Relaxed structures: Rh2Pt

One point defect at a time was put into Rh2Pt: Rh vacancy; Pt-on-Rh antisite. The perfect cell has 27 atoms. Its lattice was held, and the atoms relaxed.

Rh2Pt (I4/mmm), relaxed in r2SCAN+SOC:
{"group": "I4/mmm", "cell": {"a": 2.716, "c": 11.586}, "sites": [["Pt", "2a", 0, 0, 0], ["Rh", "4e", 0, 0, 0.3292]]}

A neutral Rh vacancy in Rh2Pt (I4/mmm), 27-atom cell, relaxed in r2SCAN:
{"group": "I4mm", "cell": {"a": 8.145, "c": 11.593}, "sites": [["Pt", "2a", 0, 0, 0.6675], ["Pt", "8c", 0.164, 0.164, 0.1625], ["Pt", "8d", 0, 0.3334, 0.6677], ["Rh", "2a", 0, 0, 0.3355], ["Rh", "8c", 0.1612, 0.1612, 0.843], ["Rh", "8c", 0.1677, 0.1677, 0.4952], ["Rh", "8d", 0, 0.3272, 0.9954], ["Rh", "8d", 0, 0.3342, 0.3366]]}

A neutral Rh vacancy in Rh2Pt (I4/mmm), 27-atom cell, relaxed in PBEsol:
{"group": "I4mm", "cell": {"a": 8.101, "c": 11.523}, "sites": [["Pt", "2a", 0, 0, 0.6679], ["Pt", "8c", 0.1643, 0.1643, 0.1629], ["Pt", "8d", 0, 0.3333, 0.6676], ["Rh", "2a", 0, 0, 0.3353], ["Rh", "8c", 0.1619, 0.1619, 0.8421], ["Rh", "8c", 0.1677, 0.1677, 0.4955], ["Rh", "8d", 0, 0.3287, 0.9957], ["Rh", "8d", 0, 0.3339, 0.3364]]}

A neutral Rh vacancy in Rh2Pt (I4/mmm), 27-atom cell, relaxed in r2SCAN+SOC:
{"group": "I4mm", "cell": {"a": 8.149, "c": 11.586}, "sites": [["Pt", "2a", 0, 0, 0.6677], ["Pt", "8c", 0.1641, 0.1641, 0.1626], ["Pt", "8d", 0, 0.3334, 0.6677], ["Rh", "2a", 0, 0, 0.3354], ["Rh", "8c", 0.1615, 0.1615, 0.8425], ["Rh", "8c", 0.1677, 0.1677, 0.4954], ["Rh", "8d", 0, 0.3274, 0.9957], ["Rh", "8d", 0, 0.3341, 0.3363]]}

A neutral Pt-on-Rh antisite in Rh2Pt (I4/mmm), 27-atom cell, relaxed in r2SCAN:
{"group": "I4mm", "cell": {"a": 8.145, "c": 11.593}, "sites": [["Pt", "2a", 0, 0, 0.6664], ["Pt", "2a", 0, 0, 0.9968], ["Pt", "8c", 0.1675, 0.1675, 0.1677], ["Pt", "8d", 0, 0.3333, 0.6666], ["Rh", "2a", 0, 0, 0.338], ["Rh", "8c", 0.1666, 0.1666, 0.4955], ["Rh", "8c", 0.1678, 0.1678, 0.8365], ["Rh", "8d", 0, 0.3335, 0.3377], ["Rh", "8d", 0, 0.3353, 0.9956]]}

A neutral Pt-on-Rh antisite in Rh2Pt (I4/mmm), 27-atom cell, relaxed in PBEsol:
{"group": "I4mm", "cell": {"a": 8.101, "c": 11.523}, "sites": [["Pt", "2a", 0, 0, 0.6664], ["Pt", "2a", 0, 0, 0.9968], ["Pt", "8c", 0.1675, 0.1675, 0.1676], ["Pt", "8d", 0, 0.3334, 0.6667], ["Rh", "2a", 0, 0, 0.3376], ["Rh", "8c", 0.1666, 0.1666, 0.4959], ["Rh", "8c", 0.1677, 0.1677, 0.8363], ["Rh", "8d", 0, 0.3335, 0.3374], ["Rh", "8d", 0, 0.3352, 0.9959]]}

A neutral Pt-on-Rh antisite in Rh2Pt (I4/mmm), 27-atom cell, relaxed in r2SCAN+SOC:
{"group": "I4mm", "cell": {"a": 8.149, "c": 11.586}, "sites": [["Pt", "2a", 0, 0, 0.6664], ["Pt", "2a", 0, 0, 0.9967], ["Pt", "8c", 0.1675, 0.1675, 0.1677], ["Pt", "8d", 0, 0.3333, 0.6666], ["Rh", "2a", 0, 0, 0.3377], ["Rh", "8c", 0.1666, 0.1666, 0.4958], ["Rh", "8c", 0.1677, 0.1677, 0.8363], ["Rh", "8d", 0, 0.3335, 0.3375], ["Rh", "8d", 0, 0.3352, 0.9959]]}
